Li2MnTiF8 (I-4)

The starting structure is that of Li2CaHfF8 (I-4), with Ca replaced by Mn, and Hf replaced by Ti.

Method
VASP relaxed the atoms and the lattice in PBE+U, with PBE PAW potentials (Li_sv, F, Ti_pv, Mn_pv), a 520 eV cutoff, Gaussian smearing of 0.05 eV, U = 3.9 eV on Mn d and 6×6×6 k-points along the computed cell's own vectors. r2SCAN was run once at that geometry, with no U, from the same starting spins. The spins are collinear and spin–orbit coupling is left out, so no moment has an orbital part. An atom's moment is the part within a sphere round it, so the atoms' moments needn't add up to the cell's. In a test, such moments on V to Ni lay typically 0.2 to 0.4 μB from measured ordered moments. In a test, a search of spin orders like the one below ended with antiparallel spins for three in four known antiferromagnets, and with parallel ones for seven in eight ferromagnets.

Computing times, on virtual CPUs of a shared Intel Xeon server
Method | k-points | Work | Runs | Total CPU time
PBE+U (VASP) | 6×6×6 | 1 cell of 12 atoms, relaxed | 6 | 2.8 h
r2SCAN (VASP) | 6×6×6 | 1 cell of 12 atoms, fixed geometry | 1 | 68 min
A total includes any relaxation, mostly from another method's geometry, and further runs for band edges, spin states, other properties or references, whose cells and meshes can differ.

The PBE+U formation energy is against the pure elements, each relaxed by the same method but with no U on Mn. It includes the fitted corrections of Wang et al. (2021) that the Materials Project uses: −0.462 eV for each F and −1.668 eV for each Mn. In a test on known compounds, such values lay typically 0.05 eV per atom from measured enthalpies, and over 0.18 in one case of ten. It doesn't show whether the crystal is stable against other compounds.

Results
Net spin moment of the 12-atom cell: PBE+U gives 5.00 μB, r2SCAN gives 5.00 μB
Formation energy: PBE+U gives −3.325 eV/atom
Volume: PBE+U gives 10.75 Å³ per atom

In PBE+U the state given has parallel spins, and a gap at the computed k-points. Its spins started with sizes of 0.6 μB on Ti and 5 μB on Mn. The crystal was first relaxed from a start with parallel spins, and two other patterns of signs were then tried at that geometry. The first state is the one given. The nearest other had antiparallel spins that cancel, and lay within 1 meV per atom of Mn of it, above or below. So small a difference leaves the true order open. The relaxation kept the symmetry of the atoms and their starting spins. Any distortions of under 0.02 Å were then averaged out.

Structure
The crystal is tetragonal, I-4 (No. 82), with a = 4.995 Å, c = 10.339 Å. These and the sites are of the conventional cell, and the computed one has 12 atoms.

Element | Site | Position | Spin moment in PBE+U (μB) | Spin moment in r2SCAN (μB)
Li | 2c | 0, 1/2, 1/4 | 0.00 | 0.00
Li | 2a | 0, 0, 0 | 0.00 | 0.00
F | 8g | 0.2847, 0.2904, 0.1843 | 0.01 | 0.01
F | 8g | 0.7026, 0.1650, 0.0845 | 0.02 | 0.02
Ti | 2d | 1/2, 0, 1/4 | 0.04 | 0.05
Mn | 2b | 0, 0, 1/2 | 4.68 | 4.62